Cd2Zn3S2Se3 (R3m)

The starting structure is that of ZnSe (F-43m), with 2/5 of the Se replaced by S and 2/5 of the Zn replaced by Cd in one ordered arrangement.

Structure relaxed by HSE06 in our DFT code. Also run on that structure: mTASK (VASP). Relaxed separately: r2SCAN (our DFT code) and the machine-learned potential PET-OMAD-S.

Computing times, on virtual CPUs of a shared AMD EPYC server
Method | k-points | One run
HSE06 (our DFT code) | 4×4×4 | 2.2 min on 2 CPUs
r2SCAN (our DFT code) | 7×7×7 | 3.2 min on 1 CPU
mTASK (VASP) | 7×7×7 | not given
r2SCAN+D4 (our DFT code) | 7×7×7 | 83 s on 1 CPU
PET-OMAD-S | n/a | under 1 s on 1 CPU
One run is the wall time to compute the 10-atom cell from scratch, at fixed geometry with those k-points, plus any analysis of its bands, orbitals and charges, which differs between methods. Semilocal runs correct the energies, forces and stresses of HSE06 (our DFT code) for a coarse k-mesh, and a single run's time leaves them out.

The formation energy's elemental references include the S8 molecule. mTASK is a more strongly nonlocal form of the meta-GGA TASK, made for the gaps of low-dimensional materials. The HSE06 k-mesh is coarse, which can put its gap about 0.05 eV off.

Band gap (eV): HSE06 gives 1.75, r2SCAN gives 1.24, mTASK gives 2.43
Formation energy (eV/atom): HSE06 gives −0.826, r2SCAN gives −0.823, PET-OMAD-S gives −0.646
Volume per atom (Å³): HSE06 gives 24.06, r2SCAN gives 23.74, PET-OMAD-S gives 23.27
Bulk modulus (GPa): PET-OMAD-S gives 61
Harmonic-mean electron mass (m_e): r2SCAN gives 0.135, mTASK gives 0.188
Harmonic-mean hole mass (m_e): r2SCAN gives 0.41, mTASK gives 0.51

In HSE06 the gap is direct. The hybrid DSH in our DFT code has no result, as it needs a permittivity, and no sound one was reached.

At 0 K, HSE06 finds no imaginary vibration at the zone centre.

The crystal is trigonal (R3m). Its primitive cell in POSCAR format:
Cd2Zn3S2Se3
1.0
0.4889 -3.4919 -2.0357
-0.4889 3.4919 -2.0357
16.4351 3.4878 2.0357
S Zn Se Cd
2 3 3 2
Direct
0.6962 0.3481 0.0444
0.5007 0.7504 0.2511
0.0025 0.0013 0.0038
0.5938 0.7969 0.3907
0.206 0.603 0.809
0.2927 0.1464 0.4391
0.1082 0.5541 0.6624
0.9044 0.9522 0.8567
0.7975 0.3988 0.1963
0.3978 0.1989 0.5966